LiMgYAg (F-43m)

This crystal was modelled from Mg2YAg (F-43m) by making a 1 + 1 superlattice of Mg and Li (001) planes.

Structure relaxed by r2SCAN in our DFT code. Relaxed separately: PBEsol (our DFT code) and the machine-learned potential PET-OMAD-S.

Computing times, on virtual CPUs of a shared AMD EPYC server
Method | k-points | One run
r2SCAN (our DFT code) | 10×10×10 | 28 s on 1 CPU
r2SCAN (VASP) | 10×10×10 | not given
PBEsol (our DFT code) | 10×10×10 | 22 s on 1 CPU
r2SCAN-L (VASP) | 10×10×10 | not given
MS2 (VASP) | 10×10×10 | not given
HSE06 (our DFT code) | 10×10×10 | 1.7 min on 8 CPUs
PET-OMAD-S | n/a | under 1 s on 1 CPU
One run is the wall time to compute the 4-atom cell from scratch, at fixed geometry with those k-points, plus any analysis of its bands, orbitals and charges, which differs between methods.

A machine-learned potential finds that this structure, once disturbed, distorts and gains at least 45 meV per atom. The density of states is a broadened average over interpolated bands, and can be 20% or more from the value at the Fermi level itself.

Method | Formation energy (eV/atom) | Volume per atom (Å³) | Bulk modulus (GPa) | Density of states within 0.4 eV of E_F (states/eV per atom)
r2SCAN | −0.050 | 22.04 | n/a | 0.80
PBEsol | −0.072 | 21.27 | n/a | 0.83
PET-OMAD-S | −0.086 | 21.27 | 43 | n/a

It has no band gap in r2SCAN. It has none in HSE06 either.

At 0 K, PET-OMAD-S finds it unstable, with imaginary vibration in a supercell of 32 atoms (down to 42i cm⁻¹).

data_LiMgYAg
_symmetry_space_group_name_H-M 'F-43m'
_symmetry_Int_Tables_number 216
_cell_length_a 7.065
_cell_length_b 7.065
_cell_length_c 7.065
_cell_angle_alpha 90
_cell_angle_beta 90
_cell_angle_gamma 90
loop_
_atom_site_label
_atom_site_fract_x
_atom_site_fract_y
_atom_site_fract_z
Li1 0 0 0.5
Mg1 0.25 0.25 0.25
Y1 0 0 0
Ag1 0.25 0.25 0.75